Relaxed structures: PtZnAl4

The outermost plane of Al on both faces of a (100) film of PtZnAl4 was replaced by Ga, In or Tl. The film has 18 atoms in its cell. They relaxed, at the in-plane lattice that an earlier step gave it.

A (100) film of PtZnAl4, about 9 Å thick, relaxed in LDA (VASP):
18
Lattice="6.126 0 0 0 4.9669 0 0 0 21.0002" pbc="T T F"
Al 5.161 0.918 6.753
Al 0.965 4.048 6.753
Zn 3.063 2.483 7.119
Pt 3.063 0 7.649
Al 1.044 1.379 8.392
Al 5.082 3.588 8.392
Al 4.005 1.28 9.593
Al 2.121 3.687 9.593
Zn 0 0 10.5
Pt 0 2.483 10.5
Al 2.121 1.28 11.407
Al 4.005 3.687 11.407
Al 5.082 1.379 12.608
Al 1.044 3.588 12.608
Pt 3.063 0 13.351
Zn 3.063 2.483 13.881
Al 0.965 0.918 14.247
Al 5.161 4.048 14.247

A (100) film of PtZnAl4, about 9 Å thick, with Ga for the outermost Al, relaxed in LDA (VASP):
18
Lattice="6.126 0 0 0 4.9669 0 0 0 20.4949" pbc="T T F"
Ga 5.207 0.969 6.589
Ga 0.919 3.998 6.589
Zn 3.063 2.483 6.88
Pt 3.063 0 7.399
Al 1.071 1.361 8.166
Al 5.055 3.606 8.166
Al 4.006 1.257 9.354
Al 2.12 3.71 9.354
Zn 0 0 10.247
Pt 0 2.483 10.247
Al 2.12 1.257 11.141
Al 4.006 3.71 11.141
Al 5.055 1.361 12.329
Al 1.071 3.606 12.329
Pt 3.063 0 13.096
Zn 3.063 2.483 13.614
Ga 0.919 0.969 13.906
Ga 5.207 3.998 13.906

A (100) film of PtZnAl4, about 9 Å thick, with In for the outermost Al, relaxed in LDA (VASP):
18
Lattice="6.126 0 0 0 4.9669 0 0 0 20.4949" pbc="T T F"
In 5.193 1.108 5.963
In 0.933 3.859 5.963
Zn 3.063 2.483 6.958
Pt 3.063 0 7.448
Al 0.963 1.236 8.139
Al 5.163 3.73 8.139
Al 4.031 1.299 9.336
Al 2.095 3.668 9.336
Zn 0 0 10.247
Pt 0 2.483 10.247
Al 2.095 1.299 11.159
Al 4.031 3.668 11.159
Al 5.163 1.236 12.356
Al 0.963 3.73 12.356
Pt 3.063 0 13.047
Zn 3.063 2.483 13.537
In 0.933 1.108 14.532
In 5.193 3.859 14.532

A (100) film of PtZnAl4, about 9 Å thick, with Tl for the outermost Al, relaxed in LDA (VASP):
18
Lattice="6.126 0 0 0 4.9669 0 0 0 20.4949" pbc="T T F"
Tl 5.121 1.144 5.741
Tl 1.005 3.823 5.741
Zn 3.063 2.483 7.035
Pt 3.063 0 7.531
Al 0.907 1.196 8.1
Al 5.219 3.77 8.1
Al 4.062 1.33 9.335
Al 2.064 3.637 9.335
Zn 0 0 10.247
Pt 0 2.483 10.247
Al 2.064 1.33 11.16
Al 4.062 3.637 11.16
Al 5.219 1.196 12.395
Al 0.907 3.77 12.395
Pt 3.063 0 12.964
Zn 3.063 2.483 13.46
Tl 1.005 1.144 14.754
Tl 5.121 3.823 14.754
